Relaxed structures: In3Al3P4As2

In In3Al3P4As2, a fraction x of the P atoms was replaced by Sb. Every composition used one cell of 12 atoms with 4 of these sites, and the atoms and the lattice relaxed.

In3Al3Sb4As2 (Cm), relaxed in PBEsol (VASP):
{"group": "Cm", "cell": {"a": 16.231, "b": 4.353, "c": 10.429, "beta": 105.8}, "sites": [["Al", "2a", 0.0508, 0.5, 0.1289], ["Al", "2a", 0.3917, 0.5, 0.7772], ["Al", "2a", 0.4435, 0.5, 0.3739], ["As", "2a", 0.0624, 0, 0.2596], ["As", "2a", 0.3591, 0, 0.3233], ["In", "2a", 0.11, 0.5, 0.7253], ["In", "2a", 0.2235, 0, 0.4268], ["In", "2a", 0.2821, 0, 0.0668], ["Sb", "2a", 0.005, 0, 0.6373], ["Sb", "2a", 0.1735, 0.5, 0.0032], ["Sb", "2a", 0.2407, 0.5, 0.5984], ["Sb", "2a", 0.4075, 0, 0.9292]]}
